Trigonal ZrNiZnAl from first principles

This crystal was modelled from ZrNiAuAl (P-3m1) by replacing Au by Zn.

r2SCAN: meta-GGA DFT, gave the structure
HSE06: hybrid DFT, relaxed for itself
PBEsol: plane-wave DFT, relaxed for itself

Computing times, on virtual CPUs of a shared AMD EPYC server
Method | k-points | One run
r2SCAN | 10×10×5 | 44 s on 1 CPU
PBEsol | 10×10×5 | 39 s on 1 CPU
r2SCAN+rVV10 | 10×10×5 | 34 s on 1 CPU
HSE06 | 8×8×4 | 44 s on 4 CPUs
HSE12s+SOC | 8×8×4 | 2 min on 16 CPUs
PBEsol+DMFT (w2dynamics) | 10×10×6 | not given
One run is the wall time to compute the 8-atom cell from scratch, at fixed geometry with those k-points, plus any analysis of its bands, orbitals and charges, which differs between methods. DMFT's k-points and times are for primitive cells, which can have fewer atoms, and one run covers its bands and all the iterations of its loop.

The properties listed below are for a state with no moment on Ni. The resistivity is only the part that phonons cause in a perfect, ordered crystal, by the Boltzmann equation with harmonic phonons and no thermal expansion. In tests, half of 74 compounds measured 1.1 to 2 times r2SCAN's value, or 1.2 to 2.1 times PBEsol's, in part from their defects. A quarter measured more, carbides often several times as much, and a few about a third less than was computed. The mean over directions is the inverse of the mean conductivity, and is near a polycrystal's value. HSE06 tends to make a metal's bands too wide and its moments too large, so a GGA is often nearer to measurement.

Property | Method and value
Formation energy (eV/atom) | r2SCAN gives −0.480, HSE06 gives −0.469, PBEsol gives −0.470
Volume per atom (Å³) | r2SCAN gives 15.54, HSE06 gives 15.65, PBEsol gives 15.29
Resistivity from phonons at 300 K (mean over directions), in μΩ cm | r2SCAN gives 58.6, PBEsol gives 56.3
Bulk modulus (GPa) | HSE06 gives 124, PBEsol gives 132

It has no band gap in r2SCAN, and the states at the Fermi level are mainly Zr d and Ni d. It has none in HSE06 or HSE12s+SOC either. Dynamical mean-field theory (PBEsol+DMFT in w2dynamics; U = 8.5 eV and J = 0.93 eV on Ni d) describes the paramagnet at 600 K. Such results depend on U and J. The paramagnet is a Fermi liquid. It has a mass enhancement of 1.1 and no large unscreened d moment.

At 0 K, r2SCAN finds no imaginary vibration in a supercell of 256 atoms.

The crystal is trigonal (P-3m1). Its primitive cell in extended XYZ format, in Å:
8
Lattice="4.2156 0 0 -2.1078 3.6508 0 0 0 8.08" pbc="T T T"
Al 0 0 0
Al 0 0 4.04
Ni 0 2.434 7.418
Ni 2.108 1.217 0.662
Zr 0 2.434 1.892
Zr 2.108 1.217 6.188
Zn 0 2.434 4.851
Zn 2.108 1.217 3.229